Relaxed structures: TaNi3

Biaxial strain was applied to TaNi3 in the (100) plane. Positive strain is tensile. The atoms and the rest of the lattice relaxed, so that the only stress is the imposed one.

TaNi3 (I4/mmm), relaxed in r2SCAN-L (VASP):
{"group": "I4/mmm", "cell": {"a": 3.621, "c": 7.461}, "sites": [["Ni", "2b", 0, 0, 0.5], ["Ni", "4d", 0, 0.5, 0.25], ["Ta", "2a", 0, 0, 0]]}

TaNi3 (I4/mmm), -2.4% biaxial strain in the (100) plane, relaxed in r2SCAN (our DFT code):
{"group": "Immm", "cell": {"a": 3.513, "b": 3.701, "c": 7.236}, "sites": [["Ni", "2c", 0, 0, 0.5], ["Ni", "4j", 0, 0.5, 0.2493], ["Ta", "2a", 0, 0, 0]]}

TaNi3 (I4/mmm), -2.4% biaxial strain in the (100) plane, relaxed in PBEsol (our DFT code):
{"group": "Immm", "cell": {"a": 3.503, "b": 3.691, "c": 7.215}, "sites": [["Ni", "2c", 0, 0, 0.5], ["Ni", "4j", 0, 0.5, 0.2492], ["Ta", "2a", 0, 0, 0]]}

TaNi3 (I4/mmm), -2.4% biaxial strain in the (100) plane, relaxed in r2SCAN+SOC (our DFT code):
{"group": "Immm", "cell": {"a": 3.512, "b": 3.701, "c": 7.233}, "sites": [["Ni", "2c", 0, 0, 0.5], ["Ni", "4j", 0, 0.5, 0.2493], ["Ta", "2a", 0, 0, 0]]}

TaNi3 (I4/mmm), -2.4% biaxial strain in the (100) plane, relaxed in HSE06 (our DFT code):
{"group": "Immm", "cell": {"a": 3.503, "b": 3.686, "c": 7.242}, "sites": [["Ni", "2c", 0, 0, 0.5], ["Ni", "4j", 0, 0.5, 0.2494], ["Ta", "2a", 0, 0, 0]]}

TaNi3 (I4/mmm), -1.2% biaxial strain in the (100) plane, relaxed in r2SCAN (our DFT code):
{"group": "Immm", "cell": {"a": 3.556, "b": 3.65, "c": 7.325}, "sites": [["Ni", "2c", 0, 0, 0.5], ["Ni", "4j", 0, 0.5, 0.2497], ["Ta", "2a", 0, 0, 0]]}

TaNi3 (I4/mmm), -1.2% biaxial strain in the (100) plane, relaxed in PBEsol (our DFT code):
{"group": "Immm", "cell": {"a": 3.546, "b": 3.64, "c": 7.303}, "sites": [["Ni", "2c", 0, 0, 0.5], ["Ni", "4j", 0, 0.5, 0.2496], ["Ta", "2a", 0, 0, 0]]}

TaNi3 (I4/mmm), -1.2% biaxial strain in the (100) plane, relaxed in r2SCAN+SOC (our DFT code):
{"group": "Immm", "cell": {"a": 3.555, "b": 3.65, "c": 7.322}, "sites": [["Ni", "2c", 0, 0, 0.5], ["Ni", "4j", 0, 0.5, 0.2497], ["Ta", "2a", 0, 0, 0]]}

TaNi3 (I4/mmm), -1.2% biaxial strain in the (100) plane, relaxed in HSE06 (our DFT code):
{"group": "Immm", "cell": {"a": 3.546, "b": 3.637, "c": 7.331}, "sites": [["Ni", "2c", 0, 0, 0.5], ["Ni", "4j", 0, 0.5, 0.2498], ["Ta", "2a", 0, 0, 0]]}

TaNi3 (I4/mmm), +1.2% biaxial strain in the (100) plane, relaxed in r2SCAN (our DFT code):
{"group": "Immm", "cell": {"a": 3.547, "b": 3.642, "c": 7.503}, "sites": [["Ni", "2c", 0, 0, 0.5], ["Ni", "4j", 0, 0.5, 0.2498], ["Ta", "2a", 0, 0, 0]]}

TaNi3 (I4/mmm), +1.2% biaxial strain in the (100) plane, relaxed in PBEsol (our DFT code):
{"group": "Immm", "cell": {"a": 3.537, "b": 3.632, "c": 7.481}, "sites": [["Ni", "2c", 0, 0, 0.5], ["Ni", "4j", 0, 0.5, 0.2498], ["Ta", "2a", 0, 0, 0]]}

TaNi3 (I4/mmm), +1.2% biaxial strain in the (100) plane, relaxed in r2SCAN+SOC (our DFT code):
{"group": "Immm", "cell": {"a": 3.547, "b": 3.642, "c": 7.5}, "sites": [["Ni", "2c", 0, 0, 0.5], ["Ni", "4j", 0, 0.5, 0.2498], ["Ta", "2a", 0, 0, 0]]}

TaNi3 (I4/mmm), +1.2% biaxial strain in the (100) plane, relaxed in HSE06 (our DFT code):
{"group": "Immm", "cell": {"a": 3.539, "b": 3.632, "c": 7.51}, "sites": [["Ni", "2c", 0, 0, 0.5], ["Ni", "4j", 0, 0.5, 0.2499], ["Ta", "2a", 0, 0, 0]]}

TaNi3 (I4/mmm), +2.4% biaxial strain in the (100) plane, relaxed in r2SCAN (our DFT code):
{"group": "Immm", "cell": {"a": 3.496, "b": 3.686, "c": 7.592}, "sites": [["Ni", "2c", 0, 0, 0.5], ["Ni", "4j", 0, 0.5, 0.2498], ["Ta", "2a", 0, 0, 0]]}

TaNi3 (I4/mmm), +2.4% biaxial strain in the (100) plane, relaxed in PBEsol (our DFT code):
{"group": "Immm", "cell": {"a": 3.486, "b": 3.675, "c": 7.569}, "sites": [["Ni", "2c", 0, 0, 0.5], ["Ni", "4j", 0, 0.5, 0.2496], ["Ta", "2a", 0, 0, 0]]}

TaNi3 (I4/mmm), +2.4% biaxial strain in the (100) plane, relaxed in LDA (GPAW):
{"group": "Immm", "cell": {"a": 3.451, "b": 3.639, "c": 7.494}, "sites": [["Ni", "2c", 0, 0, 0.5], ["Ni", "4j", 0, 0.5, 0.2495], ["Ta", "2a", 0, 0, 0]]}

TaNi3 (I4/mmm), +2.4% biaxial strain in the (100) plane, relaxed in r2SCAN+SOC (our DFT code):
{"group": "Immm", "cell": {"a": 3.495, "b": 3.685, "c": 7.589}, "sites": [["Ni", "2c", 0, 0, 0.5], ["Ni", "4j", 0, 0.5, 0.2498], ["Ta", "2a", 0, 0, 0]]}

TaNi3 (I4/mmm), +2.4% biaxial strain in the (100) plane, relaxed in r2SCAN-L (VASP):
{"group": "Immm", "cell": {"a": 3.517, "b": 3.708, "c": 7.64}, "sites": [["Ni", "2c", 0, 0, 0.5], ["Ni", "4j", 0, 0.5, 0.2495], ["Ta", "2a", 0, 0, 0]]}

TaNi3 (I4/mmm), +2.4% biaxial strain in the (100) plane, relaxed in HSE06 (our DFT code):
{"group": "Immm", "cell": {"a": 3.488, "b": 3.675, "c": 7.599}, "sites": [["Ni", "2c", 0, 0, 0.5], ["Ni", "4j", 0, 0.5, 0.2499], ["Ta", "2a", 0, 0, 0]]}

TaNi3 (I4/mmm), +2.4% biaxial strain in the (100) plane, other dimensions held, relaxed in r2SCAN (our DFT code):
{"group": "Immm", "cell": {"a": 3.599, "b": 3.686, "c": 7.592}, "sites": [["Ni", "2c", 0, 0, 0.5], ["Ni", "4j", 0, 0.5, 0.2499], ["Ta", "2a", 0, 0, 0]]}

TaNi3 (I4/mmm), +2.4% biaxial strain in the (100) plane, other dimensions held, relaxed in PBEsol (our DFT code):
{"group": "Immm", "cell": {"a": 3.589, "b": 3.675, "c": 7.569}, "sites": [["Ni", "2c", 0, 0, 0.5], ["Ni", "4j", 0, 0.5, 0.2499], ["Ta", "2a", 0, 0, 0]]}

TaNi3 (I4/mmm), +2.4% biaxial strain in the (100) plane, other dimensions held, relaxed in r2SCAN+SOC (our DFT code):
{"group": "Immm", "cell": {"a": 3.599, "b": 3.685, "c": 7.589}, "sites": [["Ni", "2c", 0, 0, 0.5], ["Ni", "4j", 0, 0.5, 0.2499], ["Ta", "2a", 0, 0, 0]]}

TaNi3 (I4/mmm), +2.4% biaxial strain in the (100) plane, other dimensions held, relaxed in HSE06 (our DFT code):
{"group": "Immm", "cell": {"a": 3.589, "b": 3.675, "c": 7.599}, "sites": [["Ni", "2c", 0, 0, 0.5], ["Ni", "4j", 0, 0.5, 0.25], ["Ta", "2a", 0, 0, 0]]}
